Relaxed structures: RuPSe

Hydrostatic pressure was applied to RuPSe. The atoms and the lattice relaxed at each pressure.

RuPSe (P21/c), relaxed in optPBE-vdW (VASP):
{"group": "P2_1/c", "cell": {"a": 6.009, "b": 6.015, "c": 6.087, "beta": 112.28}, "sites": [["P", "4e", 0.3564, 0.1299, 0.6194], ["Ru", "4e", 0.2362, 0.0106, 0.2103], ["Se", "4e", 0.1655, 0.6242, 0.3079]]}

RuPSe (P21/c), relaxed in rev-vdW-DF2 (CP2K):
{"group": "P2_1/c", "cell": {"a": 5.983, "b": 5.991, "c": 6.064, "beta": 112.41}, "sites": [["P", "4e", 0.3566, 0.131, 0.6187], ["Ru", "4e", 0.2363, 0.0109, 0.21], ["Se", "4e", 0.1654, 0.6247, 0.3072]]}

RuPSe (P21/c), at 3 GPa, relaxed in r2SCAN (our DFT code):
{"group": "P2_1/c", "cell": {"a": 5.9, "b": 5.918, "c": 5.983, "beta": 112.1}, "sites": [["P", "4e", 0.355, 0.1285, 0.62], ["Ru", "4e", 0.2353, 0.0098, 0.2096], ["Se", "4e", 0.1661, 0.6234, 0.3072]]}

RuPSe (P21/c), at 3 GPa, relaxed in PBEsol (our DFT code):
{"group": "P2_1/c", "cell": {"a": 5.854, "b": 5.882, "c": 5.947, "beta": 112.4}, "sites": [["P", "4e", 0.3558, 0.1307, 0.6174], ["Ru", "4e", 0.2347, 0.01, 0.2077], ["Se", "4e", 0.1658, 0.6243, 0.3051]]}

RuPSe (P21/c), at 3 GPa, relaxed in HSE06 (our DFT code):
{"group": "P2_1/c", "cell": {"a": 5.845, "b": 5.886, "c": 5.938, "beta": 112.18}, "sites": [["P", "4e", 0.3542, 0.1277, 0.6191], ["Ru", "4e", 0.2333, 0.0086, 0.2079], ["Se", "4e", 0.1666, 0.6224, 0.3059]]}

RuPSe (P21/c), at 6 GPa, relaxed in r2SCAN (our DFT code):
{"group": "P2_1/c", "cell": {"a": 5.866, "b": 5.891, "c": 5.952, "beta": 112.19}, "sites": [["P", "4e", 0.3546, 0.1287, 0.6197], ["Ru", "4e", 0.2351, 0.0099, 0.2091], ["Se", "4e", 0.1665, 0.6233, 0.3063]]}

RuPSe (P21/c), at 6 GPa, relaxed in PBEsol (our DFT code):
{"group": "P2_1/c", "cell": {"a": 5.821, "b": 5.856, "c": 5.917, "beta": 112.47}, "sites": [["P", "4e", 0.3555, 0.131, 0.6172], ["Ru", "4e", 0.2345, 0.01, 0.2072], ["Se", "4e", 0.1661, 0.6241, 0.3042]]}

RuPSe (P21/c), at 6 GPa, relaxed in HSE06 (our DFT code):
{"group": "P2_1/c", "cell": {"a": 5.815, "b": 5.86, "c": 5.91, "beta": 112.26}, "sites": [["P", "4e", 0.3539, 0.1281, 0.6188], ["Ru", "4e", 0.2332, 0.0087, 0.2075], ["Se", "4e", 0.1669, 0.6225, 0.3051]]}

RuPSe (P21/c), at 9 GPa, relaxed in r2SCAN (our DFT code):
{"group": "P2_1/c", "cell": {"a": 5.834, "b": 5.865, "c": 5.923, "beta": 112.27}, "sites": [["P", "4e", 0.3544, 0.129, 0.6194], ["Ru", "4e", 0.2349, 0.0099, 0.2087], ["Se", "4e", 0.1668, 0.6233, 0.3056]]}

RuPSe (P21/c), at 9 GPa, relaxed in PBEsol (our DFT code):
{"group": "P2_1/c", "cell": {"a": 5.79, "b": 5.832, "c": 5.888, "beta": 112.54}, "sites": [["P", "4e", 0.3552, 0.1312, 0.6169], ["Ru", "4e", 0.2344, 0.0101, 0.2068], ["Se", "4e", 0.1665, 0.624, 0.3034]]}

RuPSe (P21/c), at 9 GPa, relaxed in HSE06 (our DFT code):
{"group": "P2_1/c", "cell": {"a": 5.785, "b": 5.836, "c": 5.883, "beta": 112.33}, "sites": [["P", "4e", 0.3537, 0.1284, 0.6185], ["Ru", "4e", 0.2332, 0.0087, 0.2071], ["Se", "4e", 0.1671, 0.6225, 0.3044]]}

RuPSe (P21/c), at 12 GPa, relaxed in r2SCAN (our DFT code):
{"group": "P2_1/c", "cell": {"a": 5.804, "b": 5.841, "c": 5.896, "beta": 112.34}, "sites": [["P", "4e", 0.3541, 0.1292, 0.6192], ["Ru", "4e", 0.2348, 0.0099, 0.2083], ["Se", "4e", 0.1671, 0.6232, 0.3049]]}

RuPSe (P21/c), at 12 GPa, relaxed in PBEsol (our DFT code):
{"group": "P2_1/c", "cell": {"a": 5.761, "b": 5.81, "c": 5.862, "beta": 112.59}, "sites": [["P", "4e", 0.355, 0.1314, 0.6166], ["Ru", "4e", 0.2343, 0.0101, 0.2064], ["Se", "4e", 0.1668, 0.6239, 0.3027]]}

RuPSe (P21/c), at 12 GPa, relaxed in optPBE-vdW (VASP):
{"group": "P2_1/c", "cell": {"a": 5.86, "b": 5.895, "c": 5.95, "beta": 112.62}, "sites": [["P", "4e", 0.355, 0.1308, 0.6184], ["Ru", "4e", 0.2354, 0.0107, 0.2082], ["Se", "4e", 0.1669, 0.6238, 0.3042]]}

RuPSe (P21/c), at 12 GPa, relaxed in HSE06 (our DFT code):
{"group": "P2_1/c", "cell": {"a": 5.758, "b": 5.813, "c": 5.858, "beta": 112.39}, "sites": [["P", "4e", 0.3535, 0.1287, 0.6182], ["Ru", "4e", 0.2332, 0.0088, 0.2067], ["Se", "4e", 0.1674, 0.6225, 0.3038]]}

RuPSe (P21/c), at 12 GPa, relaxed in rev-vdW-DF2 (CP2K):
{"group": "P2_1/c", "cell": {"a": 5.84, "b": 5.878, "c": 5.932, "beta": 112.73}, "sites": [["P", "4e", 0.3553, 0.1318, 0.6176], ["Ru", "4e", 0.2355, 0.011, 0.2078], ["Se", "4e", 0.1668, 0.6242, 0.3035]]}
